Relaxed structures: MgCdZnO3

The amount of Cu in MgCdZnO3 was varied, by putting it in place of one Zn atom (site 1 of 2) in cells of 36 and 24 atoms. In each cell the atoms and the lattice relaxed.

Cu substituting for Zn (site 1 of 2) in MgCdZnO3 (P3m1), 25% Cu, spin-polarized, relaxed in PBEsol (VASP):
24
Lattice="3.333 0 0 -1.6665 -2.8864 0 0 0 -32.8855" pbc="T T T"
Cd 0 -1.924 -32.735
O 0 -1.924 -30.528
Mg 0 0 -29.972
O 0 0 -28.01
Mg 0 -1.924 -27.414
O 0 -1.924 -25.447
Zn 0 0 -24.845
O 0 0 -22.898
Cd 0 -1.924 -21.944
O 0 -1.924 -19.732
Zn 0 0 -19.16
O 0 0 -17.207
Cd 0 -1.924 -16.253
O 0 -1.924 -14.035
Mg 0 0 -13.496
O 0 0 -11.526
Mg 0 -1.924 -10.944
O 0 -1.924 -8.953
Cu 0 0 -8.44
O 0 0 -6.499
Cd 0 -1.924 -5.548
O 0 -1.924 -3.341
Zn 0 0 -2.759
O 0 0 -0.811
